Relaxed structures: SrCuInS3

Films of SrCuInS3 were cut with (001) or (010) faces. Each has the bulk's composition, and bare surfaces. Indices refer to the conventional cell of the ordered crystal (P21/m). The in-plane lattice was held at the bulk's, and all atoms relaxed.

SrCuInS3 (P21/m), relaxed in PBEsol (Quantum ESPRESSO):
{"group": "P2_1/m", "cell": {"a": 8.028, "b": 3.877, "c": 8.372, "beta": 103.83}, "sites": [["Cu", "2e", 0.0709, 0.75, 0.5811], ["In", "2e", 0.3344, 0.25, 0.8444], ["S", "2e", 0.111, 0.75, 0.8646], ["S", "2e", 0.2244, 0.25, 0.5285], ["S", "2e", 0.4383, 0.25, 0.1598], ["Sr", "2e", 0.1848, 0.75, 0.2436]]}

SrCuInS3 (P21/m), relaxed in r2SCAN+D3(BJ)-ATM (our DFT code):
{"group": "P2_1/m", "cell": {"a": 8.057, "b": 3.897, "c": 8.445, "beta": 104.26}, "sites": [["Cu", "2e", 0.0702, 0.75, 0.58], ["In", "2e", 0.3323, 0.25, 0.8443], ["S", "2e", 0.1105, 0.75, 0.8639], ["S", "2e", 0.2262, 0.25, 0.5297], ["S", "2e", 0.4403, 0.25, 0.1586], ["Sr", "2e", 0.1893, 0.75, 0.2444]]}

SrCuInS3 (P21/m), relaxed in HSE06 (our DFT code):
{"group": "P2_1/m", "cell": {"a": 8.09, "b": 3.92, "c": 8.486, "beta": 104.46}, "sites": [["Cu", "2e", 0.0744, 0.75, 0.5812], ["In", "2e", 0.3319, 0.25, 0.8436], ["S", "2e", 0.1121, 0.75, 0.8657], ["S", "2e", 0.2266, 0.25, 0.5297], ["S", "2e", 0.4406, 0.25, 0.156], ["Sr", "2e", 0.189, 0.75, 0.2436]]}

The (001) surface of SrCuInS3 (P21/m), 8.1 Å film, relaxed in r2SCAN (our DFT code):
12
Lattice="8.1171 0 0 0 3.915 0 0 0 18.9243" pbc="T T F"
S 3.248 0.979 6.406
S 6.777 0.979 6.451
In 4.941 2.936 6.823
Sr 1.037 2.936 7.29
Cu 6.705 0.979 8.767
S 5.332 2.936 9.355
S 0.764 0.979 9.57
Cu 7.508 2.936 10.157
Sr 5.059 0.979 11.634
In 1.154 0.979 12.101
S 2.848 2.936 12.518
S 7.435 2.936 12.473

The (001) surface of SrCuInS3 (P21/m), 8.1 Å film, relaxed in PBEsol (Quantum ESPRESSO):
12
Lattice="8.0272 0 0 0 3.8763 0 0 0 18.9243" pbc="T T F"
S 3.165 0.969 6.415
S 6.682 0.969 6.475
In 4.846 2.907 6.847
Sr 0.982 2.907 7.308
Cu 6.607 0.969 8.77
S 5.272 2.907 9.367
S 0.756 0.969 9.557
Cu 7.449 2.907 10.154
Sr 5.047 0.969 11.616
In 1.182 0.969 12.077
S 7.374 2.907 12.449
S 2.863 2.907 12.51

The (001) surface of SrCuInS3 (P21/m), 8.1 Å film, relaxed in r2SCAN+D3(BJ)-ATM (our DFT code):
12
Lattice="8.0565 0 0 0 3.8974 0 0 0 18.9243" pbc="T T F"
S 3.223 0.974 6.401
S 6.743 0.974 6.452
In 4.911 2.923 6.822
Sr 1.037 2.923 7.297
Cu 6.649 0.974 8.77
S 5.278 2.923 9.351
S 0.772 0.974 9.573
Cu 7.458 2.923 10.154
Sr 5.013 0.974 11.627
In 1.139 0.974 12.102
S 2.827 2.923 12.524
S 7.364 2.923 12.472

The (001) surface of SrCuInS3 (P21/m), 8.1 Å film, relaxed in HSE06 (our DFT code):
12
Lattice="8.0891 0 0 0 3.9207 0 0 0 18.9243" pbc="T T F"
S 3.263 0.98 6.407
S 6.758 0.98 6.417
In 4.943 2.941 6.831
Sr 1.043 2.941 7.289
Cu 6.644 0.98 8.751
S 5.3 2.941 9.362
S 0.774 0.98 9.562
Cu 7.519 2.941 10.173
Sr 5.032 0.98 11.636
In 1.131 0.98 12.093
S 2.812 2.941 12.517
S 7.405 2.941 12.508

The (010) surface of SrCuInS3 (P21/m), 7.8 Å film, relaxed in r2SCAN (our DFT code):
24
Lattice="8.4759 -0.0292 0 -1.974 7.8735 0 0 0 18.8187" pbc="T T F"
S 1.043 6.537 5.3
Cu 2.843 7.354 6.107
S 6.835 0.252 6.284
Sr 1.346 0.865 6.36
S 5.979 4.322 6.375
In -0.228 5.191 6.906
In 6.41 2.241 7.723
S 0.437 3.097 7.994
Sr 4.867 6.07 8.457
Cu 1.602 7.435 8.478
S 4.043 1.789 8.595
S -0.646 6.962 8.681
S 7.148 0.882 10.138
S 2.459 6.055 10.224
Cu 4.9 0.41 10.34
Sr 1.635 1.774 10.362
S 6.065 4.747 10.824
In 0.092 5.603 11.095
In 6.73 2.653 11.913
S 0.523 3.523 12.444
Sr 5.156 6.979 12.459
S -0.333 7.592 12.535
Cu 3.659 0.49 12.712
S 5.459 1.308 13.519

The (010) surface of SrCuInS3 (P21/m), 7.8 Å film, relaxed in PBEsol (Quantum ESPRESSO):
24
Lattice="8.3716 0.0019 0 -1.921 7.7939 0 0 0 18.8187" pbc="T T F"
S 1.095 6.532 5.366
Cu 2.866 7.378 6.171
S 6.807 0.326 6.283
Sr 1.362 0.909 6.447
S 5.95 4.343 6.374
In -0.175 5.181 6.96
In 6.361 2.286 7.75
S 0.457 3.109 8.095
Sr 4.815 6.068 8.42
Cu 1.611 7.351 8.468
S 3.995 1.779 8.601
S -0.629 6.936 8.729
S 7.079 0.86 10.09
S 2.455 6.017 10.218
Cu 4.839 0.445 10.351
Sr 1.636 1.727 10.398
S 5.994 4.687 10.724
In 0.09 5.51 11.069
In 6.626 2.615 11.859
S 0.501 3.452 12.445
Sr 5.089 6.887 12.372
S -0.356 7.47 12.536
Cu 3.585 0.418 12.647
S 5.356 1.263 13.453

The (010) surface of SrCuInS3 (P21/m), 7.8 Å film, relaxed in r2SCAN+D3(BJ)-ATM (our DFT code):
24
Lattice="8.4445 -0.0243 0 -1.9623 7.8139 0 0 0 18.8187" pbc="T T F"
S 1.073 6.514 5.326
Cu 2.872 7.331 6.13
S 6.857 0.276 6.29
Sr 1.401 0.922 6.404
S 5.973 4.292 6.362
In -0.222 5.176 6.914
In 6.407 2.239 7.753
S 0.447 3.118 8.053
Sr 4.839 6.021 8.433
Cu 1.612 7.366 8.477
S 4.021 1.788 8.58
S -0.641 6.927 8.7
S 7.123 0.863 10.119
S 2.461 6.002 10.238
Cu 4.87 0.423 10.341
Sr 1.643 1.769 10.386
S 6.035 4.672 10.765
In 0.075 5.551 11.065
In 6.704 2.613 11.905
Sr 5.081 6.868 12.415
S 0.51 3.498 12.456
S -0.375 7.513 12.529
Cu 3.61 0.458 12.688
S 5.41 1.275 13.492
